SrCuZnGe2 (P4/nmm)

The starting structure is a calculated one, made by putting other elements into a structure from the Materials Project or the Crystallography Open Database and relaxing it with the learned potential PET-OMat.

How was it computed?
Our DFT code relaxed the cell in r2SCAN, with our DFT code's soft PAW datasets, plane waves to 500 eV, Gaussian smearing of 0.1 eV. A copy was also relaxed with PBEsol (our DFT code) and the machine-learned potential MACE-MPA-0.

Computing times, on virtual CPUs of a shared AMD EPYC server
Method | k-points | One run
r2SCAN (our DFT code) | 7×7×3 | 43 s on 1 CPU
r2SCAN (GPAW) | 7×7×3 | not given
PBEsol (our DFT code) | 7×7×3 | 23 s on 1 CPU
r2SCAN+SOC (our DFT code) | 7×7×3 | 43 s on 2 CPUs
HSE06 (our DFT code) | 7×7×3 | 39 s on 6 CPUs
HSE03 (our DFT code) | 7×7×3 | 39 s on 6 CPUs
MACE-MPA-0 | n/a | under 1 s on 1 CPU
One run is the wall time to compute the 10-atom cell from scratch, at fixed geometry with those k-points, plus any analysis of its bands, orbitals and charges, which differs between methods.

The density of states is a broadened average over interpolated bands, and can be 20% or more from the value at the Fermi level itself.

Where are the atoms?
The crystal is tetragonal, P4/nmm (No. 129, origin choice 1), with a = 4.320 Å, c = 10.394 Å. Its sites are Cu 2b (0, 0, 1/2); Zn 2c (1/2, 0, 0.1404); Ge 2c (1/2, 0, 0.3829), 2a (0, 0, 0); Sr 2c (0, 1/2, 0.2609).

What does the calculation predict?
Property | Method and value
Formation energy (eV/atom) | r2SCAN gives −0.371, PBEsol gives −0.378, MACE-MPA-0 gives −0.349
Volume per atom (Å³) | r2SCAN gives 19.40, PBEsol gives 18.93, MACE-MPA-0 gives 20.14
Bulk modulus (GPa) | PBEsol gives 71, MACE-MPA-0 gives 59
Density of states at E_F (states/eV per atom) | r2SCAN gives 0.29, PBEsol gives 0.29
Highest phonon at Γ (cm⁻¹) | PBEsol gives 216, MACE-MPA-0 gives 180

It has no band gap in r2SCAN. It has none in HSE06 or HSE03 either. With 9×9×4 k-points in place of 7×7×3, r2SCAN gives a density of states at E_F of 0.37 states/eV per atom.

What is known of its stability?
At 0 K, PBEsol finds no imaginary vibration at the zone centre.